Relaxed structures: TiGeSi2O8

Biaxial strain was applied to TiGeSi2O8 in the (100) plane. Positive strain is tensile. Indices refer to the conventional cell of the ordered crystal (Immm). The atoms and the rest of the lattice relaxed, so that the only stress is the imposed one.

TiGeSi2O8 (Immm), relaxed in rSCAN (VASP):
{"group": "Immm", "cell": {"a": 5.59, "b": 6.113, "c": 6.192}, "sites": [["Ge", "2d", 0, 0.5, 0], ["O", "4i", 0, 0, 0.1839], ["O", "4j", 0, 0.5, 0.3148], ["O", "8n", 0.2438, 0.2923, 0], ["Si", "4e", 0.2469, 0, 0], ["Ti", "2c", 0, 0, 0.5]]}

TiGeSi2O8 (Immm), -2% biaxial strain in the (100) plane, relaxed in r2SCAN (VASP):
{"group": "Immm", "cell": {"a": 5.669, "b": 5.999, "c": 6.074}, "sites": [["Ge", "2d", 0, 0.5, 0], ["O", "4i", 0, 0, 0.1852], ["O", "4j", 0, 0.5, 0.3132], ["O", "8n", 0.2436, 0.2917, 0], ["Si", "4e", 0.247, 0, 0], ["Ti", "2c", 0, 0, 0.5]]}

TiGeSi2O8 (Immm), -2% biaxial strain in the (100) plane, relaxed in PBEsol (Quantum ESPRESSO):
{"group": "Immm", "cell": {"a": 5.67, "b": 6.017, "c": 6.085}, "sites": [["Ge", "2d", 0, 0.5, 0], ["O", "4i", 0, 0, 0.1855], ["O", "4j", 0, 0.5, 0.3134], ["O", "8n", 0.2448, 0.2921, 0], ["Si", "4e", 0.2467, 0, 0], ["Ti", "2c", 0, 0, 0.5]]}

TiGeSi2O8 (Immm), -2% biaxial strain in the (100) plane, relaxed in rSCAN (VASP) (doubtful: the result may have an error that comes from the set-up or the analysis):
{"group": "Immm", "cell": {"a": 5.656, "b": 5.994, "c": 6.068}, "sites": [["Ge", "2d", 0, 0.5, 0], ["O", "4i", 0, 0, 0.1852], ["O", "4j", 0, 0.5, 0.3132], ["O", "8n", 0.2437, 0.2918, 0], ["Si", "4e", 0.2471, 0, 0], ["Ti", "2c", 0, 0, 0.5]]}

TiGeSi2O8 (Immm), -1% biaxial strain in the (100) plane, relaxed in r2SCAN (VASP):
{"group": "Immm", "cell": {"a": 5.63, "b": 6.06, "c": 6.136}, "sites": [["Ge", "2d", 0, 0.5, 0], ["O", "4i", 0, 0, 0.1847], ["O", "4j", 0, 0.5, 0.3139], ["O", "8n", 0.2439, 0.2919, 0], ["Si", "4e", 0.247, 0, 0], ["Ti", "2c", 0, 0, 0.5]]}

TiGeSi2O8 (Immm), -1% biaxial strain in the (100) plane, relaxed in PBEsol (Quantum ESPRESSO):
{"group": "Immm", "cell": {"a": 5.63, "b": 6.078, "c": 6.147}, "sites": [["Ge", "2d", 0, 0.5, 0], ["O", "4i", 0, 0, 0.1851], ["O", "4j", 0, 0.5, 0.314], ["O", "8n", 0.2451, 0.2923, 0], ["Si", "4e", 0.2467, 0, 0], ["Ti", "2c", 0, 0, 0.5]]}

TiGeSi2O8 (Immm), -1% biaxial strain in the (100) plane, relaxed in rSCAN (VASP) (doubtful: the result may have an error that comes from the set-up or the analysis):
{"group": "Immm", "cell": {"a": 5.617, "b": 6.055, "c": 6.13}, "sites": [["Ge", "2d", 0, 0.5, 0], ["O", "4i", 0, 0, 0.1847], ["O", "4j", 0, 0.5, 0.3139], ["O", "8n", 0.244, 0.292, 0], ["Si", "4e", 0.247, 0, 0], ["Ti", "2c", 0, 0, 0.5]]}

TiGeSi2O8 (Immm), +1% biaxial strain in the (100) plane, relaxed in r2SCAN (VASP):
{"group": "Immm", "cell": {"a": 5.56, "b": 6.182, "c": 6.26}, "sites": [["Ge", "2d", 0, 0.5, 0], ["O", "4i", 0, 0, 0.1833], ["O", "4j", 0, 0.5, 0.3158], ["O", "8n", 0.2444, 0.2929, 0], ["Si", "4e", 0.2469, 0, 0], ["Ti", "2c", 0, 0, 0.5]]}

TiGeSi2O8 (Immm), +1% biaxial strain in the (100) plane, relaxed in PBEsol (Quantum ESPRESSO):
{"group": "Immm", "cell": {"a": 5.558, "b": 6.201, "c": 6.272}, "sites": [["Ge", "2d", 0, 0.5, 0], ["O", "4i", 0, 0, 0.1837], ["O", "4j", 0, 0.5, 0.316], ["O", "8n", 0.2458, 0.2932, 0], ["Si", "4e", 0.2466, 0, 0], ["Ti", "2c", 0, 0, 0.5]]}

TiGeSi2O8 (Immm), +1% biaxial strain in the (100) plane, relaxed in rSCAN (VASP):
{"group": "Immm", "cell": {"a": 5.555, "b": 6.177, "c": 6.254}, "sites": [["Ge", "2d", 0, 0.5, 0], ["O", "4i", 0, 0, 0.1831], ["O", "4j", 0, 0.5, 0.3159], ["O", "8n", 0.2441, 0.2929, 0], ["Si", "4e", 0.2469, 0, 0], ["Ti", "2c", 0, 0, 0.5]]}

TiGeSi2O8 (Immm), +2% biaxial strain in the (100) plane, relaxed in r2SCAN (VASP):
{"group": "Immm", "cell": {"a": 5.529, "b": 6.244, "c": 6.322}, "sites": [["Ge", "2d", 0, 0.5, 0], ["O", "4i", 0, 0, 0.1823], ["O", "4j", 0, 0.5, 0.3171], ["O", "8n", 0.2447, 0.2937, 0], ["Si", "4e", 0.2469, 0, 0], ["Ti", "2c", 0, 0, 0.5]]}

TiGeSi2O8 (Immm), +2% biaxial strain in the (100) plane, relaxed in PBEsol (Quantum ESPRESSO):
{"group": "Immm", "cell": {"a": 5.526, "b": 6.262, "c": 6.334}, "sites": [["Ge", "2d", 0, 0.5, 0], ["O", "4i", 0, 0, 0.1827], ["O", "4j", 0, 0.5, 0.3173], ["O", "8n", 0.2461, 0.294, 0], ["Si", "4e", 0.2466, 0, 0], ["Ti", "2c", 0, 0, 0.5]]}

TiGeSi2O8 (Immm), +2% biaxial strain in the (100) plane, relaxed in rSCAN (VASP):
{"group": "Immm", "cell": {"a": 5.524, "b": 6.239, "c": 6.316}, "sites": [["Ge", "2d", 0, 0.5, 0], ["O", "4i", 0, 0, 0.1823], ["O", "4j", 0, 0.5, 0.3172], ["O", "8n", 0.2443, 0.2936, 0], ["Si", "4e", 0.2469, 0, 0], ["Ti", "2c", 0, 0, 0.5]]}

TiGeSi2O8 (Immm), +2% biaxial strain in the (100) plane, other dimensions held, relaxed in r2SCAN (VASP):
{"group": "Immm", "cell": {"a": 5.593, "b": 6.244, "c": 6.322}, "sites": [["Ge", "2d", 0, 0.5, 0], ["O", "4i", 0, 0, 0.1822], ["O", "4j", 0, 0.5, 0.3171], ["O", "8n", 0.2446, 0.2941, 0], ["Si", "4e", 0.2467, 0, 0], ["Ti", "2c", 0, 0, 0.5]]}

TiGeSi2O8 (Immm), +2% biaxial strain in the (100) plane, other dimensions held, relaxed in PBEsol (Quantum ESPRESSO):
{"group": "Immm", "cell": {"a": 5.592, "b": 6.262, "c": 6.334}, "sites": [["Ge", "2d", 0, 0.5, 0], ["O", "4i", 0, 0, 0.1826], ["O", "4j", 0, 0.5, 0.3173], ["O", "8n", 0.246, 0.2944, 0], ["Si", "4e", 0.2465, 0, 0], ["Ti", "2c", 0, 0, 0.5]]}

TiGeSi2O8 (Immm), +2% biaxial strain in the (100) plane, other dimensions held, relaxed in rSCAN (VASP):
{"group": "Immm", "cell": {"a": 5.59, "b": 6.239, "c": 6.316}, "sites": [["Ge", "2d", 0, 0.5, 0], ["O", "4i", 0, 0, 0.1822], ["O", "4j", 0, 0.5, 0.3172], ["O", "8n", 0.2443, 0.294, 0], ["Si", "4e", 0.2467, 0, 0], ["Ti", "2c", 0, 0, 0.5]]}
